Relaxed structures: CrPCl

Hydrostatic pressure was applied to CrPCl. The atoms and the lattice relaxed at each pressure.

CrPCl (P-6m2), spin-polarized, unstable to distortion according to a learned potential, relaxed in rev-vdW-DF2 (VASP):
{"group": "P-6m2", "cell": {"a": 3.477, "c": 11.535}, "sites": [["Cl", "2h", "1/3", "2/3", 0.1342], ["Cr", "1a", 0, 0, 0], ["Cr", "1d", "1/3", "2/3", 0.5], ["P", "2g", 0, 0, 0.403]]}

CrPCl (P-6m2), at 2 GPa, spin-polarized, relaxed in rev-vdW-DF2 (VASP):
{"group": "P-6m2", "cell": {"a": 3.438, "c": 11.144}, "sites": [["Cl", "2h", "1/3", "2/3", 0.1389], ["Cr", "1a", 0, 0, 0], ["Cr", "1d", "1/3", "2/3", 0.5], ["P", "2g", 0, 0, 0.3989]]}

CrPCl (P-6m2), at 4 GPa, spin-polarized, relaxed in rev-vdW-DF2 (VASP):
{"group": "P-6m2", "cell": {"a": 3.392, "c": 10.929}, "sites": [["Cl", "2h", "1/3", "2/3", 0.1419], ["Cr", "1a", 0, 0, 0], ["Cr", "1d", "1/3", "2/3", 0.5], ["P", "2g", 0, 0, 0.3958]]}

CrPCl (P-6m2), at 6 GPa, spin-polarized, relaxed in rev-vdW-DF2 (VASP):
{"group": "P-6m2", "cell": {"a": 3.358, "c": 10.768}, "sites": [["Cl", "2h", "1/3", "2/3", 0.1441], ["Cr", "1a", 0, 0, 0], ["Cr", "1d", "1/3", "2/3", 0.5], ["P", "2g", 0, 0, 0.3928]]}
